Crystal record: PbTiCSn (Pmm2)

This crystal was built from GeSiCSn (Pmm2; itself made from SiC by substitution) by replacing Si by V, then replacing Ge by Pb, then replacing V by Ti.

VASP relaxed the cell in PBE+D3(BJ), with PBE PAW potentials (C, Ti_sv, Sn_d, Pb_d), a 520 eV cutoff, Gaussian smearing of 0.1 eV. That geometry also served for r2SCAN+rVV10 (our DFT code). A copy was also relaxed with LDA (our DFT code).

Computing times, on virtual CPUs of a shared Intel Xeon (Granite Rapids) server
Method | k-points | One run
PBE+D3(BJ) (VASP) | 11×12×4 | not given
LDA (our DFT code) | 11×12×4 | 19 s on 1 CPU
r2SCAN+rVV10 (our DFT code) | 11×12×4 | 99 s on 1 CPU
One run is the wall time to compute the 4-atom cell from scratch, at fixed geometry with those k-points, plus any analysis of its bands, orbitals and charges, which differs between methods.

The cell's proportions changed by 34% as it relaxed. A machine-learned potential finds that this structure, once disturbed, distorts and gains at least 96 meV per atom. The density of states is a broadened average over interpolated bands, and can be 20% or more from the value at the Fermi level itself. In a related crystal, the mean Fermi velocity still moved on a denser k-mesh. The formation energy's elemental references include diamond-cubic C. The Fermi velocity is from interpolated bands, which at times puts it 10 to 20% too low. A review of the runs doubts the density of states, as the average over energy may be far from the value at the Fermi level itself, and can even change the other way.

The crystal is orthorhombic (Pmm2). Its primitive cell in fractional coordinates:
a, b, c = 3.48, 3.52, 7.083 Å; α, β, γ = 90°, 90°, 90°
C 0.5 0.5 0.5193
Ti 0.5 0 0.654
Pb 0 0 0.9864
Sn 0 0.5 0.3403

At 0 K, PBE+D3(BJ) in our DFT code finds it unstable, with imaginary vibration at the zone centre (down to 37i cm⁻¹). In PBE+D3(BJ) it is unstable against its elements.

Method | Formation energy (eV/atom) | Volume per atom (Å³) | Density of states at E_F (states/eV per atom) | Mean Fermi velocity (10⁵ m/s)
PBE+D3(BJ) | 0.414 | 21.69 | 0.61 | 4.0
r2SCAN+rVV10 | n/a | n/a | 0.56 | 4.5
LDA | 0.414 | 20.94 | 0.59 | 4.1

It has no band gap in PBE+D3(BJ).